Relaxed structures: MgF2

In MgF2, every F atom was replaced by H, Cl or Br. Each began in the structure of MgF2, and the atoms and the lattice relaxed within its symmetry.

MgF2 (Fm-3m), relaxed in r2SCAN (VASP):
{"group": "Fm-3m", "cell": {"a": 4.904}, "sites": [["F", "8c", 0.25, 0.25, 0.25], ["Mg", "4a", 0, 0, 0]]}

MgF2 (Fm-3m), relaxed in GAM (VASP):
{"group": "Fm-3m", "cell": {"a": 4.997}, "sites": [["F", "8c", 0.25, 0.25, 0.25], ["Mg", "4a", 0, 0, 0]]}

MgF2 (Fm-3m), relaxed in rVV10 (Quantum ESPRESSO):
{"group": "Fm-3m", "cell": {"a": 4.972}, "sites": [["F", "8c", 0.25, 0.25, 0.25], ["Mg", "4a", 0, 0, 0]]}

MgF2 (Fm-3m), relaxed in r2SCAN+D3(BJ) (GPAW):
{"group": "Fm-3m", "cell": {"a": 4.912}, "sites": [["F", "8c", 0.25, 0.25, 0.25], ["Mg", "4a", 0, 0, 0]]}

MgH2 (Fm-3m), unstable to distortion according to a learned potential, relaxed in r2SCAN (VASP):
{"group": "Fm-3m", "cell": {"a": 4.713}, "sites": [["H", "8c", 0.25, 0.25, 0.25], ["Mg", "4a", 0, 0, 0]]}

MgH2 (Fm-3m), unstable to distortion according to a learned potential, relaxed in GAM (VASP):
{"group": "Fm-3m", "cell": {"a": 4.792}, "sites": [["H", "8c", 0.25, 0.25, 0.25], ["Mg", "4a", 0, 0, 0]]}

MgH2 (Fm-3m), unstable to distortion according to a learned potential, relaxed in rVV10 (Quantum ESPRESSO):
{"group": "Fm-3m", "cell": {"a": 4.751}, "sites": [["H", "8c", 0.25, 0.25, 0.25], ["Mg", "4a", 0, 0, 0]]}

MgH2 (Fm-3m), unstable to distortion according to a learned potential, relaxed in r2SCAN+D3(BJ) (GPAW):
{"group": "Fm-3m", "cell": {"a": 4.695}, "sites": [["H", "8c", 0.25, 0.25, 0.25], ["Mg", "4a", 0, 0, 0]]}

MgH2 (Fm-3m), unstable to distortion according to a learned potential, relaxed in HSE06 (VASP):
{"group": "Fm-3m", "cell": {"a": 4.726}, "sites": [["H", "8c", 0.25, 0.25, 0.25], ["Mg", "4a", 0, 0, 0]]}

MgCl2 (Fm-3m), unstable to distortion according to a learned potential, relaxed in r2SCAN (VASP):
{"group": "Fm-3m", "cell": {"a": 6.318}, "sites": [["Cl", "8c", 0.25, 0.25, 0.25], ["Mg", "4a", 0, 0, 0]]}

MgCl2 (Fm-3m), unstable to distortion according to a learned potential, relaxed in PBEsol (GPAW):
{"group": "Fm-3m", "cell": {"a": 6.284}, "sites": [["Cl", "8c", 0.25, 0.25, 0.25], ["Mg", "4a", 0, 0, 0]]}

MgCl2 (Fm-3m), unstable to distortion according to a learned potential, relaxed in GAM (VASP):
{"group": "Fm-3m", "cell": {"a": 6.403}, "sites": [["Cl", "8c", 0.25, 0.25, 0.25], ["Mg", "4a", 0, 0, 0]]}

MgCl2 (Fm-3m), unstable to distortion according to a learned potential, relaxed in rVV10 (Quantum ESPRESSO):
{"group": "Fm-3m", "cell": {"a": 6.354}, "sites": [["Cl", "8c", 0.25, 0.25, 0.25], ["Mg", "4a", 0, 0, 0]]}

MgCl2 (Fm-3m), unstable to distortion according to a learned potential, relaxed in r2SCAN+D3(BJ) (GPAW):
{"group": "Fm-3m", "cell": {"a": 6.293}, "sites": [["Cl", "8c", 0.25, 0.25, 0.25], ["Mg", "4a", 0, 0, 0]]}

MgCl2 (Fm-3m), unstable to distortion according to a learned potential, relaxed in HSE06 (VASP):
{"group": "Fm-3m", "cell": {"a": 6.316}, "sites": [["Cl", "8c", 0.25, 0.25, 0.25], ["Mg", "4a", 0, 0, 0]]}

MgBr2 (Fm-3m), unstable to distortion according to a learned potential, relaxed in r2SCAN (VASP):
{"group": "Fm-3m", "cell": {"a": 6.792}, "sites": [["Br", "8c", 0.25, 0.25, 0.25], ["Mg", "4a", 0, 0, 0]]}

MgBr2 (Fm-3m), unstable to distortion according to a learned potential, relaxed in PBEsol (GPAW):
{"group": "Fm-3m", "cell": {"a": 6.745}, "sites": [["Br", "8c", 0.25, 0.25, 0.25], ["Mg", "4a", 0, 0, 0]]}

MgBr2 (Fm-3m), unstable to distortion according to a learned potential, relaxed in GAM (VASP):
{"group": "Fm-3m", "cell": {"a": 6.943}, "sites": [["Br", "8c", 0.25, 0.25, 0.25], ["Mg", "4a", 0, 0, 0]]}

MgBr2 (Fm-3m), unstable to distortion according to a learned potential, relaxed in rVV10 (Quantum ESPRESSO):
{"group": "Fm-3m", "cell": {"a": 6.837}, "sites": [["Br", "8c", 0.25, 0.25, 0.25], ["Mg", "4a", 0, 0, 0]]}

MgBr2 (Fm-3m), unstable to distortion according to a learned potential, relaxed in r2SCAN+D3(BJ) (GPAW):
{"group": "Fm-3m", "cell": {"a": 6.761}, "sites": [["Br", "8c", 0.25, 0.25, 0.25], ["Mg", "4a", 0, 0, 0]]}

MgBr2 (Fm-3m), unstable to distortion according to a learned potential, relaxed in HSE06 (VASP):
{"group": "Fm-3m", "cell": {"a": 6.78}, "sites": [["Br", "8c", 0.25, 0.25, 0.25], ["Mg", "4a", 0, 0, 0]]}
